Ag5In (P-62m)

The starting structure is a calculated one from the Alexandria database (agm003203328).

Method
The DFT code relaxed the cell in r2SCAN, with the DFT code's soft PAW datasets, plane waves to 500 eV, Gaussian smearing of 0.1 eV. A copy was also relaxed with the hybrid HSE06.

Computing times, on virtual CPUs of a shared AMD EPYC server
Method | k-points | One run
r2SCAN | 8×8×8 | 75 s on 1 CPU
r2SCAN+rVV10 | 8×8×8 | 30 s on 1 CPU
HISS | 7×7×7 | 1.7 min on 6 CPUs
HSE06 | 7×7×7 | 68 s on 6 CPUs
One run is the wall time to compute the 6-atom cell from scratch, at fixed geometry with those k-points, plus any analysis of its bands, orbitals and charges, which differs between methods.

The plasma energy is the unscreened one, from the bands' slopes on the Fermi surface, which was sampled on a fine grid of its own, and not on the k-mesh. It is not the plasmon's energy, which is shifted by transitions between bands. Among metals that have been measured, Drude fits to optical data mostly come within 10% of such values for simple and noble metals. They are up to about 40% lower for transition metals and their compounds, and lower still for strongly correlated ones. The mean over directions is a root mean square. The resistivity is only the part that phonons cause in a perfect, ordered crystal, by the Boltzmann equation with harmonic phonons and no thermal expansion. In tests, half of 74 compounds measured 1.1 to 2 times r2SCAN's value, or 1.2 to 2.1 times PBEsol's, in part from their defects. A quarter measured more, carbides often several times as much, and a few about a third less than was computed. The mean over directions is the inverse of the mean conductivity, and is near a polycrystal's value. HSE06 tends to make a metal's bands too wide and its moments too large, so a GGA is often nearer to measurement.

Structure
The crystal is hexagonal, P-62m (No. 189), with a = 5.082 Å, c = 4.815 Å. Its sites are Ag 2c (1/3, 2/3, 0), 3g (0, 0.6643, 1/2); In 1a (0, 0, 0).

Stability
At 0 K, r2SCAN finds no imaginary vibration in a supercell of 72 atoms.

Properties
Property | Method and value
Formation energy (eV/atom) | r2SCAN gives −0.038, HSE06 gives −0.055
Volume per atom (Å³) | r2SCAN gives 17.95, HSE06 gives 18.32
Resistivity from phonons at 300 K (mean over directions), in μΩ cm | r2SCAN gives 4.46
Drude plasma energy (mean over directions), in eV | r2SCAN gives 7.66

It has no band gap in r2SCAN. It has none in HISS or HSE06 either.